Relaxed structures: SnO

In SnO, every Sn atom was replaced by Ge or Pb. Each began in the structure of SnO, and the atoms and the lattice relaxed within its symmetry.

SnO (Cmce), unstable to distortion according to a learned potential, relaxed in r2SCAN+rVV10 (VASP):
{"group": "Cmce", "cell": {"a": 4.522, "b": 5.15, "c": 12.114}, "sites": [["O", "8f", 0, 0.2222, 0.9389], ["Sn", "8f", 0, 0.1812, 0.1148]]}

GeO (Cmce), unstable to distortion according to a learned potential, relaxed in r2SCAN+rVV10 (VASP):
{"group": "Cmce", "cell": {"a": 4.445, "b": 4.736, "c": 11.102}, "sites": [["Ge", "8f", 0, 0.1719, 0.1111], ["O", "8f", 0, 0.2243, 0.9384]]}

PbO (P4/nmm), unstable to distortion according to a learned potential, relaxed in r2SCAN+rVV10 (VASP):
{"group": "P4/nmm", "origin": 2, "cell": {"a": 3.483, "c": 6.079}, "sites": [["O", "2c", 0.25, 0.25, 0.8637], ["Pb", "2c", 0.25, 0.25, 0.2293]]}

PbO (P4/nmm), unstable to distortion according to a learned potential, relaxed in rev-vdW-DF2 (VASP):
{"group": "P4/nmm", "origin": 2, "cell": {"a": 3.519, "c": 6.084}, "sites": [["O", "2c", 0.25, 0.25, 0.8597], ["Pb", "2c", 0.25, 0.25, 0.2292]]}

PbO (Cmce), held on the lattice of SnO, relaxed in r2SCAN+rVV10 (VASP):
{"group": "Cmce", "cell": {"a": 4.522, "b": 5.15, "c": 12.115}, "sites": [["O", "8f", 0, 0.2321, 0.9345], ["Pb", "8f", 0, 0.2008, 0.1201]]}

PbO (Cmce), held on the lattice of SnO, relaxed in rev-vdW-DF2 (VASP):
{"group": "Cmce", "cell": {"a": 4.599, "b": 5.159, "c": 12.136}, "sites": [["O", "8f", 0, 0.2345, 0.9329], ["Pb", "8f", 0, 0.207, 0.1197]]}
